Relaxed structures: C10H12Cl2AgN4O2

Hydrostatic pressure was applied to C10H12Cl2AgN4O2. The atoms and the lattice relaxed at each pressure.

C10H12Cl2AgN4O2 (P-1), relaxed in r2SCAN+D3(BJ)-ATM:
{"group": "P-1", "cell": {"a": 3.801, "b": 7.43, "c": 11.581, "alpha": 91.22, "beta": 92.09, "gamma": 97.46}, "sites": [["Ag", "1d", 0.5, 0, 0], ["C", "2i", 0.1826, 0.7563, 0.5427], ["C", "2i", 0.3276, 0.7879, 0.3469], ["C", "2i", 0.3616, 0.8967, 0.2491], ["C", "2i", 0.4451, 0.3404, 0.8509], ["C", "2i", 0.4768, 0.4429, 0.7526], ["Cl", "2i", 0.0463, 0.7792, 0.898], ["H", "2i", 0.0214, 0.3604, 0.4701], ["H", "2i", 0.1111, 0.847, 0.6101], ["H", "2i", 0.2939, 0.0338, 0.2491], ["H", "2i", 0.3509, 0.3904, 0.9309], ["H", "2i", 0.4074, 0.5798, 0.7552], ["H", "2i", 0.4355, 0.7089, 0.5639], ["N", "2i", 0.4093, 0.62, 0.3465], ["N", "2i", 0.4725, 0.8295, 0.1525], ["O", "2i", 0.2072, 0.8629, 0.4406]]}

C10H12Cl2AgN4O2 (P-1), relaxed in HSE06+D3(BJ):
{"group": "P-1", "cell": {"a": 3.842, "b": 7.452, "c": 11.547, "alpha": 91.46, "beta": 91.65, "gamma": 97.07}, "sites": [["Ag", "1d", 0.5, 0, 0], ["C", "2i", 0.1791, 0.7538, 0.5408], ["C", "2i", 0.3234, 0.7855, 0.3452], ["C", "2i", 0.3564, 0.8944, 0.2479], ["C", "2i", 0.4459, 0.3392, 0.8537], ["C", "2i", 0.4798, 0.4428, 0.7563], ["Cl", "2i", 0.0538, 0.7838, 0.8967], ["H", "2i", 0.0265, 0.3601, 0.4709], ["H", "2i", 0.1134, 0.8447, 0.6095], ["H", "2i", 0.2862, 0.0307, 0.2489], ["H", "2i", 0.3483, 0.3877, 0.934], ["H", "2i", 0.4103, 0.5792, 0.7601], ["H", "2i", 0.4263, 0.7027, 0.5613], ["N", "2i", 0.4048, 0.6187, 0.343], ["N", "2i", 0.4694, 0.8291, 0.1511], ["O", "2i", 0.2054, 0.8591, 0.4396]]}

C10H12Cl2AgN4O2 (P-1), at 1.5 GPa, relaxed in r2SCAN+D3(BJ):
{"group": "P-1", "cell": {"a": 3.626, "b": 7.16, "c": 11.51, "alpha": 90.57, "beta": 91.82, "gamma": 98.24}, "sites": [["Ag", "1d", 0.5, 0, 0], ["C", "2i", 0.2018, 0.7611, 0.5499], ["C", "2i", 0.328, 0.7888, 0.3511], ["C", "2i", 0.3575, 0.8986, 0.2509], ["C", "2i", 0.4465, 0.349, 0.8472], ["C", "2i", 0.4696, 0.4515, 0.7458], ["Cl", "2i", 0.0331, 0.7658, 0.8985], ["H", "2i", 0.0012, 0.6328, 0.5421], ["H", "2i", 0.1226, 0.8542, 0.6166], ["H", "2i", 0.2874, 0.0405, 0.2485], ["H", "2i", 0.3539, 0.4034, 0.9274], ["H", "2i", 0.3936, 0.5922, 0.7465], ["H", "2i", 0.4771, 0.7239, 0.5688], ["N", "2i", 0.4184, 0.6161, 0.3535], ["N", "2i", 0.4676, 0.8263, 0.154], ["O", "2i", 0.2033, 0.8668, 0.4447]]}

C10H12Cl2AgN4O2 (P-1), at 1.5 GPa, relaxed in rVV10:
{"group": "P-1", "cell": {"a": 3.682, "b": 7.239, "c": 11.421, "alpha": 91.87, "beta": 93.16, "gamma": 98.13}, "sites": [["Ag", "1d", 0.5, 0, 0], ["C", "2i", 0.1748, 0.7566, 0.5514], ["C", "2i", 0.3269, 0.7877, 0.3522], ["C", "2i", 0.3613, 0.8982, 0.253], ["C", "2i", 0.433, 0.3464, 0.8478], ["C", "2i", 0.4614, 0.4496, 0.7471], ["Cl", "2i", 0.0209, 0.7632, 0.8937], ["H", "2i", 0.0382, 0.3656, 0.4618], ["H", "2i", 0.1041, 0.8516, 0.6199], ["H", "2i", 0.2875, 0.0388, 0.2519], ["H", "2i", 0.3343, 0.3991, 0.9286], ["H", "2i", 0.382, 0.5889, 0.7492], ["H", "2i", 0.4397, 0.7103, 0.573], ["N", "2i", 0.418, 0.6156, 0.3531], ["N", "2i", 0.4776, 0.8279, 0.1549], ["O", "2i", 0.1947, 0.865, 0.4465]]}

C10H12Cl2AgN4O2 (P-1), at 1.5 GPa, relaxed in r2SCAN+D3(BJ)-ATM:
{"group": "P-1", "cell": {"a": 3.64, "b": 7.181, "c": 11.52, "alpha": 90.61, "beta": 91.78, "gamma": 98.24}, "sites": [["Ag", "1d", 0.5, 0, 0], ["C", "2i", 0.2018, 0.7611, 0.5495], ["C", "2i", 0.3277, 0.7885, 0.3509], ["C", "2i", 0.3568, 0.8981, 0.2507], ["C", "2i", 0.4464, 0.3484, 0.8474], ["C", "2i", 0.4698, 0.4507, 0.7461], ["Cl", "2i", 0.0344, 0.7668, 0.8984], ["H", "2i", 0.0017, 0.6332, 0.5418], ["H", "2i", 0.123, 0.854, 0.6162], ["H", "2i", 0.2863, 0.0394, 0.2485], ["H", "2i", 0.3535, 0.4024, 0.9275], ["H", "2i", 0.3938, 0.591, 0.7469], ["H", "2i", 0.4759, 0.7239, 0.5684], ["N", "2i", 0.4181, 0.6165, 0.3531], ["N", "2i", 0.4672, 0.8263, 0.1539], ["O", "2i", 0.2035, 0.8664, 0.4444]]}

C10H12Cl2AgN4O2 (P-1), at 1.5 GPa, relaxed in HSE06+D3(BJ):
{"group": "P-1", "cell": {"a": 3.676, "b": 7.238, "c": 11.379, "alpha": 91.33, "beta": 92.11, "gamma": 97.81}, "sites": [["Ag", "1d", 0.5, 0, 0], ["C", "2i", 0.1823, 0.7559, 0.5484], ["C", "2i", 0.3236, 0.7864, 0.3501], ["C", "2i", 0.3575, 0.8969, 0.2508], ["C", "2i", 0.4438, 0.3454, 0.8507], ["C", "2i", 0.4741, 0.4494, 0.7506], ["Cl", "2i", 0.0373, 0.7719, 0.8956], ["H", "2i", 0.0278, 0.3653, 0.462], ["H", "2i", 0.1129, 0.8489, 0.6175], ["H", "2i", 0.2875, 0.0372, 0.2504], ["H", "2i", 0.3468, 0.397, 0.9319], ["H", "2i", 0.4005, 0.589, 0.7532], ["H", "2i", 0.4451, 0.7088, 0.5687], ["N", "2i", 0.4096, 0.6155, 0.3496], ["N", "2i", 0.4706, 0.8276, 0.153], ["O", "2i", 0.1997, 0.8622, 0.4449]]}

C10H12Cl2AgN4O2 (P-1), at 3 GPa, relaxed in r2SCAN+D3(BJ):
{"group": "P-1", "cell": {"a": 3.526, "b": 7.053, "c": 11.43, "alpha": 90.39, "beta": 91.98, "gamma": 98.46}, "sites": [["Ag", "1d", 0.5, 0, 0], ["C", "2i", 0.205, 0.7618, 0.5529], ["C", "2i", 0.3285, 0.7893, 0.3531], ["C", "2i", 0.3585, 0.9002, 0.2519], ["C", "2i", 0.4445, 0.352, 0.8461], ["C", "2i", 0.4644, 0.4547, 0.7433], ["Cl", "2i", 0.026, 0.7595, 0.898], ["H", "2i", 0.005, 0.629, 0.5458], ["H", "2i", 0.1201, 0.8548, 0.6199], ["H", "2i", 0.2884, 0.0444, 0.2488], ["H", "2i", 0.3523, 0.408, 0.9267], ["H", "2i", 0.3849, 0.597, 0.7435], ["H", "2i", 0.4913, 0.7288, 0.5716], ["N", "2i", 0.4229, 0.6146, 0.3563], ["N", "2i", 0.4687, 0.8258, 0.1546], ["O", "2i", 0.199, 0.868, 0.4467]]}

C10H12Cl2AgN4O2 (P-1), at 3 GPa, relaxed in rVV10:
{"group": "P-1", "cell": {"a": 3.575, "b": 7.141, "c": 11.363, "alpha": 91.48, "beta": 93.22, "gamma": 98.36}, "sites": [["Ag", "1d", 0.5, 0, 0], ["C", "2i", 0.1816, 0.7583, 0.5546], ["C", "2i", 0.3282, 0.7887, 0.3542], ["C", "2i", 0.3625, 0.9, 0.2538], ["C", "2i", 0.4331, 0.3494, 0.8466], ["C", "2i", 0.4573, 0.4524, 0.7443], ["Cl", "2i", 0.0153, 0.7569, 0.8936], ["H", "2i", 0.0286, 0.3696, 0.4575], ["H", "2i", 0.1019, 0.8528, 0.6227], ["H", "2i", 0.2893, 0.0427, 0.2518], ["H", "2i", 0.3361, 0.404, 0.9278], ["H", "2i", 0.3747, 0.5931, 0.7455], ["H", "2i", 0.4598, 0.7182, 0.5764], ["N", "2i", 0.4229, 0.6147, 0.3562], ["N", "2i", 0.4775, 0.8273, 0.1554], ["O", "2i", 0.1923, 0.8668, 0.4484]]}

C10H12Cl2AgN4O2 (P-1), at 3 GPa, relaxed in r2SCAN+D3(BJ)-ATM:
{"group": "P-1", "cell": {"a": 3.54, "b": 7.066, "c": 11.438, "alpha": 90.44, "beta": 91.95, "gamma": 98.5}, "sites": [["Ag", "1d", 0.5, 0, 0], ["C", "2i", 0.2051, 0.7618, 0.5527], ["C", "2i", 0.328, 0.7892, 0.3529], ["C", "2i", 0.3573, 0.8998, 0.2519], ["C", "2i", 0.4445, 0.3516, 0.8461], ["C", "2i", 0.4646, 0.4541, 0.7435], ["Cl", "2i", 0.0267, 0.7602, 0.898], ["H", "2i", 0.0051, 0.6294, 0.5457], ["H", "2i", 0.1212, 0.8549, 0.6197], ["H", "2i", 0.2862, 0.0434, 0.2488], ["H", "2i", 0.3518, 0.4073, 0.9267], ["H", "2i", 0.385, 0.596, 0.7437], ["H", "2i", 0.4902, 0.7287, 0.5713], ["N", "2i", 0.4226, 0.6149, 0.3561], ["N", "2i", 0.4679, 0.8258, 0.1546], ["O", "2i", 0.1991, 0.8677, 0.4466]]}

C10H12Cl2AgN4O2 (P-1), at 3 GPa, relaxed in HSE06+D3(BJ):
{"group": "P-1", "cell": {"a": 3.559, "b": 7.064, "c": 11.365, "alpha": 90.79, "beta": 92.12, "gamma": 98.16}, "sites": [["Ag", "1d", 0.5, 0, 0], ["C", "2i", 0.1972, 0.7596, 0.5515], ["C", "2i", 0.3263, 0.7878, 0.3521], ["C", "2i", 0.3574, 0.8989, 0.2514], ["C", "2i", 0.4405, 0.3502, 0.848], ["C", "2i", 0.4659, 0.4543, 0.7461], ["Cl", "2i", 0.0271, 0.7629, 0.8975], ["H", "2i", 0.0076, 0.37, 0.4562], ["H", "2i", 0.1182, 0.8534, 0.6196], ["H", "2i", 0.2848, 0.0423, 0.2491], ["H", "2i", 0.3436, 0.4045, 0.9289], ["H", "2i", 0.3881, 0.5965, 0.7473], ["H", "2i", 0.4764, 0.7211, 0.5711], ["N", "2i", 0.418, 0.6137, 0.3536], ["N", "2i", 0.4708, 0.8263, 0.154], ["O", "2i", 0.1986, 0.8654, 0.4463]]}

C10H12Cl2AgN4O2 (P-1), at 6 GPa, relaxed in r2SCAN+D3(BJ):
{"group": "P-1", "cell": {"a": 3.394, "b": 6.908, "c": 11.311, "alpha": 90.22, "beta": 92.27, "gamma": 98.7}, "sites": [["Ag", "1d", 0.5, 0, 0], ["C", "2i", 0.2066, 0.7619, 0.5563], ["C", "2i", 0.3299, 0.7906, 0.3553], ["C", "2i", 0.361, 0.9032, 0.2532], ["C", "2i", 0.4409, 0.3555, 0.8452], ["C", "2i", 0.4568, 0.4588, 0.7407], ["Cl", "2i", 0.0164, 0.7516, 0.8975], ["H", "2i", 0.0048, 0.6243, 0.5491], ["H", "2i", 0.1159, 0.8549, 0.6241], ["H", "2i", 0.2901, 0.0504, 0.2491], ["H", "2i", 0.349, 0.4133, 0.9265], ["H", "2i", 0.3724, 0.6031, 0.7403], ["H", "2i", 0.4939, 0.2676, 0.4251], ["N", "2i", 0.4294, 0.6128, 0.3595], ["N", "2i", 0.4711, 0.8258, 0.1552], ["O", "2i", 0.1938, 0.8699, 0.4492]]}

C10H12Cl2AgN4O2 (P-1), at 6 GPa, relaxed in rVV10:
{"group": "P-1", "cell": {"a": 3.434, "b": 7.006, "c": 11.262, "alpha": 91.13, "beta": 93.54, "gamma": 98.5}, "sites": [["Ag", "1d", 0.5, 0, 0], ["C", "2i", 0.1859, 0.759, 0.5577], ["C", "2i", 0.3309, 0.7901, 0.3562], ["C", "2i", 0.3665, 0.903, 0.2548], ["C", "2i", 0.4295, 0.3527, 0.8455], ["C", "2i", 0.4493, 0.456, 0.7414], ["Cl", "2i", 0.006, 0.7491, 0.8937], ["H", "2i", 0.0237, 0.3746, 0.4542], ["H", "2i", 0.0968, 0.8529, 0.626], ["H", "2i", 0.2932, 0.0486, 0.2518], ["H", "2i", 0.3332, 0.4093, 0.9274], ["H", "2i", 0.3619, 0.5986, 0.7418], ["H", "2i", 0.4797, 0.7242, 0.5799], ["N", "2i", 0.4299, 0.6132, 0.3595], ["N", "2i", 0.4807, 0.8273, 0.1558], ["O", "2i", 0.1886, 0.869, 0.4504]]}

C10H12Cl2AgN4O2 (P-1), at 6 GPa, relaxed in r2SCAN+D3(BJ)-ATM:
{"group": "P-1", "cell": {"a": 3.406, "b": 6.921, "c": 11.317, "alpha": 90.25, "beta": 92.23, "gamma": 98.74}, "sites": [["Ag", "1d", 0.5, 0, 0], ["C", "2i", 0.2069, 0.7621, 0.5562], ["C", "2i", 0.3293, 0.7903, 0.3552], ["C", "2i", 0.3599, 0.9027, 0.2531], ["C", "2i", 0.4412, 0.3552, 0.8452], ["C", "2i", 0.4575, 0.4583, 0.7408], ["Cl", "2i", 0.0176, 0.7522, 0.8974], ["H", "2i", 0.0056, 0.6247, 0.5492], ["H", "2i", 0.1168, 0.855, 0.624], ["H", "2i", 0.2882, 0.0494, 0.2491], ["H", "2i", 0.3488, 0.4128, 0.9265], ["H", "2i", 0.3734, 0.6024, 0.7405], ["H", "2i", 0.4944, 0.2673, 0.4254], ["N", "2i", 0.4287, 0.613, 0.3593], ["N", "2i", 0.4703, 0.8256, 0.1551], ["O", "2i", 0.1937, 0.8696, 0.4491]]}

C10H12Cl2AgN4O2 (P-1), at 6 GPa, relaxed in HSE06+D3(BJ):
{"group": "P-1", "cell": {"a": 3.415, "b": 6.921, "c": 11.231, "alpha": 90.56, "beta": 92.5, "gamma": 98.4}, "sites": [["Ag", "1d", 0.5, 0, 0], ["C", "2i", 0.1994, 0.7603, 0.5556], ["C", "2i", 0.3276, 0.7893, 0.3548], ["C", "2i", 0.3608, 0.9021, 0.2529], ["C", "2i", 0.4378, 0.3541, 0.8468], ["C", "2i", 0.4586, 0.4584, 0.7429], ["Cl", "2i", 0.0175, 0.7544, 0.8965], ["H", "2i", 0.0058, 0.3752, 0.4521], ["H", "2i", 0.1121, 0.8538, 0.6244], ["H", "2i", 0.2887, 0.0488, 0.2496], ["H", "2i", 0.3421, 0.4108, 0.9286], ["H", "2i", 0.3756, 0.6028, 0.7432], ["H", "2i", 0.4943, 0.7266, 0.5754], ["N", "2i", 0.4242, 0.612, 0.3574], ["N", "2i", 0.4734, 0.826, 0.1547], ["O", "2i", 0.1925, 0.8676, 0.4492]]}
